ReAu2Cl6 (R-3)

ReAu2Cl6 was derived from ReAg2Cl6 (R-3) by replacing Ag by Au.

How was it computed?
rVV10: plane-wave DFT (our DFT code), gave the structure
HSE06@PBE: hybrid DFT (GPAW), at the rVV10 geometry

Computing times, on virtual CPUs of a shared Intel Xeon (Granite Rapids) server
Method | k-points | One run
rVV10 (our DFT code) | 5×5×5 | 90 s on 2 CPUs
r2SCAN+rVV10 (VASP) | 5×5×5 | not given
HSE06@PBE (GPAW) | 3×3×3 | not given
One run is the wall time to compute the 9-atom cell from scratch, at fixed geometry with those k-points, plus any analysis of its bands, orbitals and charges, which differs between methods.

A machine-learned potential finds that this structure, once disturbed, distorts and gains at least 63 meV per atom. The HSE06@PBE k-mesh misses a band edge, which was reached by a step of 0.18 eV along the rVV10 bands. Spin-orbit coupling is left out of the properties listed below, though the crystal holds Re. Bulk ReAu2Cl6 was computed with parallel spins. At its relaxed geometry under rVV10, the lower of two antiparallel starts ends about 55 meV per magnetic atom lower, so the moment, gap and stability given are not the ground state's. The geometry comes from the rVV10 functional, which tends to make lattice constants too large, by up to about 3%.

Where are the atoms?
{"space_group": "R-3 (No. 148, hexagonal axes)", "abc_angstrom": [6.519, 6.519, 17.313], "angles": [90, 90, 120], "sites": [["Cl", "18f", 0.0604, 0.3484, 0.0859], ["Au", "6c", 0, 0, 0.2504], ["Re", "3b", 0, 0, 0.5]]}

What does the calculation predict?
Property | rVV10 | HSE06@PBE
Band gap (eV) | 0.28 | 1.81
Formation energy (eV/atom) | −0.492 | n/a
Spin moment per atom (μB) | 0.33 | 0.33
Volume per atom (Å³) | 23.60 | n/a

The rVV10 gap is so narrow that the bands may be crossed or inverted. Local-orbital LDA in the program SIESTA disagrees on the spin moment per atom, giving 0.09 μB.

What is known of its stability?
At 0 K, rVV10 finds almost no stiffness against one strain, though local-orbital LDA in the program SIESTA finds no imaginary vibration at the zone centre.